Relaxed structures from a DFT study of In on Be's site in BeO (P63mc)

They can include metastable forms, forms that only their symmetry keeps from distorting, and reference structures, such as a clean host or a free molecule. Many lattices were held, and may come from another functional.

A supercell with the defect (35 Be, 1 In and 36 O atoms, charge +1), relaxed in r2SCAN:
72
Lattice="8.0785 0 0 4.0393 6.9962 0 0 0 8.7474" pbc="T T T"
In 8.078 1.556 0.012
O 4.039 3.889 1.639
O 8.078 6.221 1.641
O 2.679 1.55 1.652
O 5.399 1.55 1.652
O 6.744 3.88 1.652
O 9.412 3.88 1.652
O 5.384 6.236 1.652
O 10.772 6.236 1.652
O 8.078 1.556 1.984
Be 4.039 0.771 2.189
Be 2.695 3.112 2.187
Be 5.383 3.112 2.187
Be 4.039 5.441 2.187
Be 6.739 5.447 2.189
Be 9.418 5.447 2.189
Be 1.396 0.751 2.309
Be 6.682 0.751 2.309
Be 8.078 3.168 2.309
O 4.039 0.777 3.824
O 2.695 3.113 3.826
O 5.383 3.113 3.826
O 4.039 5.44 3.826
O 6.734 5.444 3.824
O 9.423 5.444 3.824
O 1.367 0.767 3.914
O 6.711 0.767 3.914
O 8.078 3.135 3.914
Be 2.716 1.568 4.376
Be 5.362 1.568 4.376
Be 8.078 1.556 4.406
Be 4.039 3.889 4.365
Be 6.71 3.904 4.376
Be 9.446 3.904 4.376
Be 5.388 6.194 4.376
Be 8.078 6.221 4.366
Be 10.769 6.194 4.376
O 2.716 1.57 6.003
O 5.362 1.57 6.003
O 4.039 3.889 6.025
O 6.709 3.902 6.003
O 9.448 3.902 6.003
O 5.385 6.194 6.003
O 8.078 6.221 6.021
O 10.771 6.194 6.003
O 8.078 1.556 6.106
Be 1.417 0.738 6.472
Be 6.661 0.738 6.472
Be 4.039 0.78 6.546
Be 2.699 3.115 6.547
Be 5.379 3.115 6.547
Be 8.078 3.193 6.472
Be 4.039 5.435 6.547
Be 6.731 5.443 6.546
Be 9.426 5.443 6.546
O 1.597 0.634 8.104
O 6.481 0.634 8.104
O 8.078 3.401 8.104
O 4.039 0.778 8.205
O 2.68 3.104 8.214
O 5.398 3.104 8.214
O 6.733 5.444 8.205
O 9.423 5.444 8.205
O 4.039 5.457 8.214
Be 2.774 1.545 8.745
Be 5.305 1.545 8.745
Be 4.039 3.889 8.745
Be 6.701 3.964 8.745
Be 9.455 3.964 8.745
Be 5.436 6.156 8.745
Be 8.078 6.221 8.738
Be 10.721 6.156 8.745

A supercell with the defect (95 Be, 1 In and 96 O atoms, charge +1), relaxed in r2SCAN:
192
Lattice="10.7714 0 0 5.3857 9.3283 0 0 0 13.1211" pbc="T T T"
Be 5.386 1.558 0.005
Be 4.047 3.891 0
Be 6.724 3.891 0
Be 5.385 6.21 0
Be 8.075 6.217 0.005
Be 13.467 6.217 0.005
O 2.684 1.548 1.653
O 8.086 1.548 1.653
O 5.385 1.557 1.658
O 4.035 3.884 1.651
O 6.736 3.884 1.651
O 9.434 3.883 1.653
O 12.108 3.883 1.653
O 5.385 6.223 1.651
O 8.076 6.218 1.658
O 10.771 6.219 1.652
O 13.466 6.218 1.658
O 6.733 8.561 1.653
O 9.425 8.551 1.652
O 12.118 8.551 1.652
O 14.809 8.561 1.653
O 10.771 1.554 1.955
Be 4.05 0.772 2.2
Be 6.722 0.773 2.199
Be 2.695 3.111 2.199
Be 5.386 3.11 2.193
Be 8.077 3.111 2.199
Be 4.04 5.441 2.193
Be 6.731 5.441 2.193
Be 9.425 5.453 2.2
Be 12.119 5.453 2.2
Be 5.386 7.771 2.199
Be 8.088 7.768 2.2
Be 10.772 7.774 2.192
Be 13.455 7.768 2.2
Be 1.398 0.748 2.302
Be 9.374 0.748 2.301
Be 10.771 3.169 2.302
O 4.041 0.778 3.843
O 6.731 0.778 3.843
O 2.69 3.108 3.845
O 5.386 3.111 3.838
O 8.082 3.108 3.845
O 4.04 5.441 3.838
O 6.731 5.441 3.838
O 9.424 5.443 3.843
O 12.119 5.443 3.843
O 5.386 7.777 3.845
O 8.079 7.772 3.843
O 10.772 7.774 3.838
O 13.464 7.772 3.843
O 1.37 0.764 3.905
O 9.402 0.764 3.905
O 10.772 3.137 3.905
Be 2.708 1.557 4.407
Be 5.385 1.557 4.378
Be 8.063 1.557 4.407
Be 10.771 1.554 4.411
Be 4.042 3.888 4.376
Be 6.729 3.888 4.376
Be 9.415 3.898 4.407
Be 12.128 3.898 4.407
Be 5.385 6.215 4.376
Be 8.076 6.218 4.378
Be 10.771 6.221 4.379
Be 13.466 6.218 4.378
Be 6.737 8.536 4.407
Be 9.427 8.549 4.379
Be 12.115 8.549 4.379
Be 14.805 8.536 4.407
O 2.697 1.557 6.044
O 5.385 1.556 6.024
O 8.073 1.557 6.044
O 10.771 1.554 6.05
O 4.041 3.888 6.022
O 6.73 3.888 6.022
O 9.42 3.89 6.044
O 12.122 3.89 6.044
O 5.385 6.216 6.022
O 8.077 6.218 6.024
O 10.771 6.22 6.024
O 13.465 6.218 6.024
O 6.732 8.545 6.044
O 14.81 8.545 6.044
O 9.426 8.55 6.024
O 12.116 8.55 6.024
Be 1.349 0.776 6.57
Be 4.046 0.775 6.56
Be 6.726 0.775 6.56
Be 9.423 0.776 6.57
Be 2.701 3.114 6.564
Be 5.386 3.111 6.557
Be 8.071 3.114 6.564
Be 10.772 3.112 6.57
Be 4.041 5.441 6.557
Be 6.731 5.441 6.557
Be 9.424 5.448 6.56
Be 12.119 5.448 6.56
Be 5.386 7.764 6.564
Be 8.084 7.77 6.56
Be 10.772 7.774 6.558
Be 13.459 7.77 6.56
O 1.344 0.779 8.23
O 4.044 0.774 8.206
O 6.727 0.774 8.206
O 9.428 0.779 8.23
O 2.701 3.114 8.206
O 5.386 3.111 8.209
O 8.071 3.114 8.206
O 10.772 3.106 8.23
O 4.041 5.441 8.209
O 6.731 5.441 8.209
O 9.426 5.448 8.206
O 12.118 5.448 8.206
O 5.386 7.765 8.206
O 8.084 7.771 8.206
O 10.772 7.774 8.21
O 13.459 7.771 8.206
Be 2.709 1.561 8.723
Be 5.385 1.557 8.735
Be 8.062 1.561 8.723
Be 10.771 1.555 8.744
Be 4.044 3.89 8.741
Be 6.727 3.89 8.741
Be 9.41 3.898 8.723
Be 12.132 3.897 8.723
Be 5.385 6.213 8.741
Be 8.076 6.218 8.735
Be 10.771 6.222 8.738
Be 13.466 6.218 8.735
Be 6.734 8.533 8.723
Be 9.427 8.549 8.738
Be 12.115 8.549 8.739
Be 14.808 8.533 8.723
O 2.719 1.563 10.368
O 5.385 1.559 10.387
O 8.052 1.563 10.368
O 4.042 3.889 10.399
O 6.728 3.889 10.399
O 9.404 3.905 10.368
O 12.138 3.905 10.368
O 5.385 6.214 10.399
O 8.074 6.216 10.387
O 10.771 6.22 10.396
O 13.468 6.216 10.387
O 6.737 8.523 10.367
O 14.805 8.524 10.368
O 9.425 8.55 10.396
O 12.117 8.55 10.396
O 10.771 1.555 10.484
Be 1.43 0.729 10.842
Be 9.342 0.73 10.842
Be 10.771 3.206 10.842
Be 4.061 0.777 10.918
Be 6.711 0.777 10.918
Be 2.701 3.114 10.912
Be 5.386 3.112 10.927
Be 8.07 3.114 10.912
Be 4.041 5.441 10.927
Be 6.731 5.441 10.927
Be 9.415 5.461 10.918
Be 12.128 5.461 10.918
Be 5.386 7.764 10.912
Be 8.09 7.756 10.918
Be 10.772 7.774 10.927
Be 13.453 7.756 10.918
O 1.621 0.618 12.482
O 9.152 0.62 12.482
O 10.771 3.427 12.482
O 4.092 0.774 12.581
O 6.68 0.774 12.581
O 2.678 3.101 12.584
O 5.386 3.112 12.587
O 8.094 3.101 12.584
O 4.042 5.44 12.587
O 6.73 5.44 12.587
O 9.402 5.49 12.581
O 12.141 5.49 12.581
O 8.109 7.73 12.581
O 13.435 7.73 12.581
O 5.386 7.791 12.584
O 10.772 7.774 12.582
Be 2.806 1.539 13.12
Be 7.965 1.54 13.12
In 10.773 1.556 13.093
Be 9.38 3.993 13.12
Be 12.161 3.993 13.12
Be 10.771 6.238 13.118
Be 6.802 8.459 13.12
Be 9.442 8.541 13.118
Be 12.101 8.541 13.118
Be 14.741 8.46 13.12

A supercell with the defect (35 Be, 1 In and 36 O atoms, charge +1), relaxed in HSE06 with r2SCAN's correction to the forces for the k-mesh:
72
Lattice="8.0527 0 0 4.0263 6.9738 0 0 0 8.7199" pbc="T T T"
In 8.054 1.548 0.015
O 2.672 1.542 1.647
O 5.384 1.542 1.647
O 4.028 3.873 1.634
O 6.725 3.864 1.647
O 9.384 3.864 1.647
O 5.369 6.213 1.647
O 8.054 6.198 1.636
O 10.74 6.213 1.647
O 8.054 1.548 1.978
Be 4.025 0.768 2.181
Be 2.685 3.102 2.18
Be 5.365 3.102 2.18
Be 4.025 5.423 2.18
Be 6.716 5.429 2.181
Be 9.386 5.429 2.181
Be 1.39 0.748 2.303
Be 6.66 0.748 2.303
Be 8.051 3.157 2.303
O 4.025 0.774 3.812
O 2.685 3.102 3.814
O 5.364 3.103 3.814
O 4.025 5.422 3.814
O 6.711 5.426 3.812
O 9.392 5.426 3.812
O 1.361 0.765 3.904
O 6.688 0.765 3.904
O 8.051 3.125 3.904
Be 8.054 1.548 4.395
Be 2.709 1.56 4.363
Be 5.346 1.56 4.363
Be 4.028 3.873 4.352
Be 6.69 3.888 4.363
Be 9.418 3.888 4.363
Be 5.372 6.171 4.363
Be 8.054 6.198 4.353
Be 10.736 6.171 4.363
O 2.709 1.562 5.985
O 5.347 1.562 5.985
O 4.028 3.873 6.006
O 6.688 3.886 5.985
O 9.42 3.886 5.985
O 5.37 6.17 5.985
O 8.054 6.197 6.001
O 10.739 6.17 5.985
O 8.054 1.548 6.086
Be 1.41 0.736 6.452
Be 6.64 0.736 6.452
Be 4.025 0.777 6.526
Be 2.69 3.105 6.527
Be 5.36 3.105 6.527
Be 8.051 3.181 6.452
Be 4.025 5.417 6.527
Be 6.709 5.425 6.526
Be 9.394 5.425 6.526
O 1.588 0.633 8.08
O 6.461 0.634 8.08
O 8.051 3.387 8.08
O 4.025 0.774 8.179
O 2.671 3.094 8.189
O 5.379 3.094 8.189
O 4.025 5.44 8.189
O 6.711 5.427 8.179
O 9.391 5.427 8.179
Be 2.766 1.538 8.718
Be 5.29 1.538 8.718
Be 4.027 3.873 8.717
Be 6.681 3.948 8.718
Be 9.427 3.948 8.718
Be 5.419 6.134 8.718
Be 10.689 6.134 8.718
Be 8.054 6.198 8.71

A supercell with the defect (35 Be, 1 In and 36 O atoms, charge +1), relaxed in PBEsol with r2SCAN's correction to the forces for the k-mesh:
72
Lattice="8.0834 0 0 4.0417 7.0004 0 0 0 8.7516" pbc="T T T"
Be 2.774 1.546 0
Be 5.311 1.546 0
In 8.084 1.555 0.015
Be 6.705 3.96 0
Be 9.465 3.96 0
Be 5.436 6.157 0
Be 10.733 6.157 0
O 4.044 3.887 1.64
O 8.085 6.221 1.641
O 2.683 1.548 1.653
O 5.405 1.548 1.653
O 6.75 3.879 1.653
O 9.421 3.879 1.653
O 5.389 6.236 1.653
O 10.781 6.236 1.653
O 8.085 1.554 1.99
Be 4.04 0.771 2.189
Be 2.696 3.114 2.189
Be 5.385 3.114 2.189
Be 4.04 5.443 2.189
Be 6.742 5.45 2.189
Be 9.422 5.45 2.189
Be 1.397 0.75 2.309
Be 6.684 0.749 2.309
Be 8.082 3.172 2.309
O 4.04 0.777 3.826
O 2.696 3.115 3.828
O 5.384 3.115 3.828
O 4.04 5.443 3.828
O 6.736 5.448 3.826
O 9.427 5.448 3.826
O 1.366 0.768 3.918
O 6.714 0.768 3.918
O 8.082 3.137 3.918
Be 2.72 1.566 4.379
Be 5.366 1.566 4.379
Be 8.085 1.554 4.409
Be 4.043 3.888 4.369
Be 6.715 3.903 4.379
Be 9.454 3.903 4.379
Be 5.393 6.194 4.379
Be 8.085 6.221 4.369
Be 10.777 6.194 4.379
O 2.72 1.569 6.007
O 5.367 1.569 6.007
O 4.044 3.887 6.028
O 6.713 3.901 6.007
O 9.457 3.901 6.007
O 5.39 6.193 6.007
O 8.085 6.221 6.024
O 10.781 6.193 6.007
O 8.085 1.554 6.105
Be 1.413 0.74 6.473
Be 6.668 0.74 6.473
Be 8.082 3.19 6.473
Be 4.04 0.78 6.551
Be 2.7 3.116 6.551
Be 5.381 3.116 6.551
Be 4.04 5.438 6.551
Be 6.734 5.446 6.551
Be 9.43 5.446 6.551
O 1.595 0.635 8.107
O 6.483 0.633 8.107
O 8.082 3.404 8.107
O 4.04 0.777 8.209
O 2.681 3.106 8.219
O 5.399 3.106 8.219
O 6.736 5.448 8.208
O 9.426 5.448 8.208
O 4.04 5.459 8.218
Be 4.043 3.888 8.749
Be 8.085 6.221 8.742
